Relaxed structures: FeIrPt6

Biaxial strain was applied to FeIrPt6 in the (001) plane. Positive strain is tensile. The atoms and the rest of the lattice relaxed, so that the only stress is the imposed one.

FeIrPt6 (I4/mmm), spin-polarized, relaxed in LDA (GPAW):
{"group": "I4/mmm", "cell": {"a": 3.83, "c": 15.469}, "sites": [["Fe", "2a", 0, 0, 0], ["Ir", "2b", 0, 0, 0.5], ["Pt", "4e", 0, 0, 0.2525], ["Pt", "8g", 0, 0.5, 0.1187]]}

FeIrPt6 (I4/mmm), spin-polarized, relaxed in rMS-RPBEl (VASP):
{"group": "I4/mmm", "cell": {"a": 3.857, "c": 15.649}, "sites": [["Fe", "2a", 0, 0, 0], ["Ir", "2b", 0, 0, 0.5], ["Pt", "4e", 0, 0, 0.2532], ["Pt", "8g", 0, 0.5, 0.1193]]}

FeIrPt6 (I4/mmm), -1% biaxial strain in the (001) plane, spin-polarized, relaxed in PBEsol (VASP):
{"group": "I4/mmm", "cell": {"a": 3.822, "c": 15.774}, "sites": [["Fe", "2a", 0, 0, 0], ["Ir", "2b", 0, 0, 0.5], ["Pt", "4e", 0, 0, 0.2531], ["Pt", "8g", 0, 0.5, 0.1189]]}

FeIrPt6 (I4/mmm), -1% biaxial strain in the (001) plane, spin-polarized, relaxed in r2SCAN (VASP):
{"group": "I4/mmm", "cell": {"a": 3.845, "c": 15.957}, "sites": [["Fe", "2a", 0, 0, 0], ["Ir", "2b", 0, 0, 0.5], ["Pt", "4e", 0, 0, 0.2539], ["Pt", "8g", 0, 0.5, 0.1188]]}

FeIrPt6 (I4/mmm), +1% biaxial strain in the (001) plane, spin-polarized, relaxed in PBEsol (VASP):
{"group": "I4/mmm", "cell": {"a": 3.899, "c": 15.426}, "sites": [["Fe", "2a", 0, 0, 0], ["Ir", "2b", 0, 0, 0.5], ["Pt", "4e", 0, 0, 0.2524], ["Pt", "8g", 0, 0.5, 0.119]]}

FeIrPt6 (I4/mmm), +1% biaxial strain in the (001) plane, spin-polarized, relaxed in r2SCAN (VASP):
{"group": "I4/mmm", "cell": {"a": 3.923, "c": 15.603}, "sites": [["Fe", "2a", 0, 0, 0], ["Ir", "2b", 0, 0, 0.5], ["Pt", "4e", 0, 0, 0.2531], ["Pt", "8g", 0, 0.5, 0.119]]}

FeIrPt6 (I4/mmm), +2% biaxial strain in the (001) plane, spin-polarized, relaxed in PBEsol (VASP):
{"group": "I4/mmm", "cell": {"a": 3.938, "c": 15.25}, "sites": [["Fe", "2a", 0, 0, 0], ["Ir", "2b", 0, 0, 0.5], ["Pt", "4e", 0, 0, 0.2521], ["Pt", "8g", 0, 0.5, 0.119]]}

FeIrPt6 (I4/mmm), +2% biaxial strain in the (001) plane, spin-polarized, relaxed in LDA (GPAW):
{"group": "I4/mmm", "cell": {"a": 3.907, "c": 15.116}, "sites": [["Fe", "2a", 0, 0, 0], ["Ir", "2b", 0, 0, 0.5], ["Pt", "4e", 0, 0, 0.252], ["Pt", "8g", 0, 0.5, 0.1188]]}

FeIrPt6 (I4/mmm), +2% biaxial strain in the (001) plane, spin-polarized, relaxed in rMS-RPBEl (VASP):
{"group": "I4/mmm", "cell": {"a": 3.935, "c": 15.311}, "sites": [["Fe", "2a", 0, 0, 0], ["Ir", "2b", 0, 0, 0.5], ["Pt", "4e", 0, 0, 0.2525], ["Pt", "8g", 0, 0.5, 0.1194]]}

FeIrPt6 (I4/mmm), +2% biaxial strain in the (001) plane, spin-polarized, relaxed in r2SCAN (VASP):
{"group": "I4/mmm", "cell": {"a": 3.962, "c": 15.426}, "sites": [["Fe", "2a", 0, 0, 0], ["Ir", "2b", 0, 0, 0.5], ["Pt", "4e", 0, 0, 0.2527], ["Pt", "8g", 0, 0.5, 0.119]]}

FeIrPt6 (I4/mmm), +2% biaxial strain in the (001) plane, other dimensions held, spin-polarized, relaxed in PBEsol (VASP):
{"group": "I4/mmm", "cell": {"a": 3.938, "c": 15.598}, "sites": [["Fe", "2a", 0, 0, 0], ["Ir", "2b", 0, 0, 0.5], ["Pt", "4e", 0, 0, 0.2527], ["Pt", "8g", 0, 0.5, 0.1188]]}

FeIrPt6 (I4/mmm), +2% biaxial strain in the (001) plane, other dimensions held, spin-polarized, relaxed in r2SCAN (VASP):
{"group": "I4/mmm", "cell": {"a": 3.962, "c": 15.779}, "sites": [["Fe", "2a", 0, 0, 0], ["Ir", "2b", 0, 0, 0.5], ["Pt", "4e", 0, 0, 0.2536], ["Pt", "8g", 0, 0.5, 0.1187]]}
